Orthorhombic V2AlSn2 from first principles

The starting structure is that of V2GaSn2 (Cmce), with Ga replaced by Al.

Method
VASP relaxed the atoms and the lattice in PBE, with PBE PAW potentials (Al, V_pv, Sn_d), a 520 eV cutoff, Gaussian smearing of 0.1 eV and 5×5×4 k-points along the computed cell's own vectors. The spins are collinear and spin–orbit coupling is left out, so no moment has an orbital part. An atom's moment is the part within a sphere round it, so the atoms' moments needn't add up to the cell's. In a test, a search of spin orders like the one below ended with antiparallel spins for three in four known antiferromagnets, and with parallel ones for seven in eight ferromagnets.

Computing times, on virtual CPUs of a shared Intel Xeon server
Method | k-points | Work | Runs | Total CPU time
PBE (VASP) | 5×5×4 | 1 cell of 20 atoms, relaxed | 5 | 9.5 h
A total includes any relaxation, mostly from another method's geometry, and further runs for band edges, spin states, other properties or references, whose cells and meshes can differ.

The PBE formation energy is against the pure elements, each relaxed by the same method, and has no fitted corrections. In a test on known compounds, such values lay typically 0.05 eV per atom from measured enthalpies, and over 0.18 in one case of ten. It doesn't show whether the crystal is stable against other compounds.

Structure
The crystal is orthorhombic (Cmce). Its 20-atom cell in POSCAR format:
V2AlSn2
1.0
2.8145 -9.4228 0
2.8145 9.4228 0
0 0 6.756
Al V Sn
4 8 8
Direct
0.767 0.733 0.75
0.733 0.767 0.25
0.233 0.267 0.25
0.267 0.233 0.75
0.5757 0.4243 0.4737
0.4243 0.5757 0.5263
0.0757 0.9243 0.0263
0.9077 0.5923 0.75
0.4077 0.0923 0.75
0.5923 0.9077 0.25
0.9243 0.0757 0.9737
0.0923 0.4077 0.25
0.7227 0.2773 0.4218
0.3907 0.6093 0.9242
0.2773 0.7227 0.5782
0.2227 0.7773 0.0782
0.7773 0.2227 0.9218
0.8907 0.1093 0.5758
0.6093 0.3907 0.0758
0.1093 0.8907 0.4242

Spin moments in μB, in the same order of atoms:
PBE: 0.00 0.00 0.00 0.00 0.00 0.00 0.00 0.00 0.00 0.00 0.00 0.00 0.00 0.00 0.00 0.00 0.00 0.00 0.00 0.00

Results
Property | Method and value
Net spin moment of the 20-atom cell | PBE gives 0.00 μB
Formation energy | PBE gives −0.123 eV/atom
Volume | PBE gives 17.92 Å³ per atom

In PBE the state given has no atom with a moment of 0.1 μB or more, and no gap or one of under 0.1 eV. Its spins started with sizes of 2.5 μB on V. The crystal was first relaxed from a start with parallel spins, and two other patterns of signs were then tried at that geometry. The first state is the one given. The nearest other had no atom with a moment of 0.1 μB or more, with a net moment of 0.00 μB for this cell, and lay within 1 meV per atom of V of it, above or below. So small a difference leaves the true order open. The relaxation kept the symmetry of the atoms and their starting spins. Any distortions of under 0.02 Å were then averaged out.